Relaxed structures: Gd2B

In Gd2B, every Gd atom was replaced by La, Tb or Lu. Each began in the structure of Gd2B, and the atoms and the lattice relaxed within its symmetry.

Gd2B (R-3m), spin-polarized, relaxed in HSE03 (our DFT code):
{"group": "R-3m", "cell": {"a": 3.821, "c": 18.395}, "sites": [["B", "3a", 0, 0, 0], ["Gd", "6c", 0, 0, 0.2547]]}

La2B (R-3m), relaxed in PBEsol (our DFT code):
{"group": "R-3m", "cell": {"a": 3.842, "c": 19.554}, "sites": [["B", "3a", 0, 0, 0], ["La", "6c", 0, 0, 0.2571]]}

La2B (R-3m), relaxed in r2SCAN (VASP):
{"group": "R-3m", "cell": {"a": 3.931, "c": 20.744}, "sites": [["B", "3a", 0, 0, 0], ["La", "6c", 0, 0, 0.2611]]}

La2B (R-3m), relaxed in HSE06 (our DFT code):
{"group": "R-3m", "cell": {"a": 3.946, "c": 21.069}, "sites": [["B", "3a", 0, 0, 0], ["La", "6c", 0, 0, 0.2627]]}

Tb2B (R-3m), spin-polarized, relaxed in r2SCAN (VASP):
{"group": "R-3m", "cell": {"a": 3.839, "c": 17.714}, "sites": [["B", "3a", 0, 0, 0], ["Tb", "6c", 0, 0, 0.2568]]}

Tb2B (R-3m), spin-polarized, relaxed in HSE06 (our DFT code):
{"group": "R-3m", "cell": {"a": 3.801, "c": 18.275}, "sites": [["B", "3a", 0, 0, 0], ["Tb", "6c", 0, 0, 0.2555]]}

Lu2B (Fm-3m), unstable to distortion according to a learned potential, relaxed in PBEsol+U (VASP):
{"group": "Fm-3m", "cell": {"a": 6.165}, "sites": [["B", "4a", 0, 0, 0], ["Lu", "8c", 0.25, 0.25, 0.25]]}

Lu2B (started in Fm-3m), unstable to distortion according to a learned potential, relaxed in r2SCAN (VASP):
{"group": "R-3m", "cell": {"a": 4.4, "c": 10.803}, "sites": [["B", "3a", 0, 0, 0], ["Lu", "6c", 0, 0, 0.25]]}

Lu2B (Fm-3m), unstable to distortion according to a learned potential, relaxed in HSE03 (our DFT code):
{"group": "Fm-3m", "cell": {"a": 6.266}, "sites": [["B", "4a", 0, 0, 0], ["Lu", "8c", 0.25, 0.25, 0.25]]}

Lu2B (Fm-3m), unstable to distortion according to a learned potential, relaxed in HSE06 (our DFT code):
{"group": "Fm-3m", "cell": {"a": 6.264}, "sites": [["B", "4a", 0, 0, 0], ["Lu", "8c", 0.25, 0.25, 0.25]]}

Lu2B (R-3m), held on the lattice of Gd2B, relaxed in PBEsol (our DFT code):
{"group": "R-3m", "cell": {"a": 3.797, "c": 17.769}, "sites": [["B", "3a", 0, 0, 0], ["Lu", "6c", 0, 0, 0.2631]]}

Lu2B (R-3m), held on the lattice of Gd2B, relaxed in r2SCAN (VASP):
{"group": "R-3m", "cell": {"a": 3.824, "c": 18.058}, "sites": [["B", "3a", 0, 0, 0], ["Lu", "6c", 0, 0, 0.2638]]}

Lu2B (R-3m), held on the lattice of Gd2B, relaxed in HSE06 (our DFT code):
{"group": "R-3m", "cell": {"a": 3.822, "c": 18.367}, "sites": [["B", "3a", 0, 0, 0], ["Lu", "6c", 0, 0, 0.2652]]}
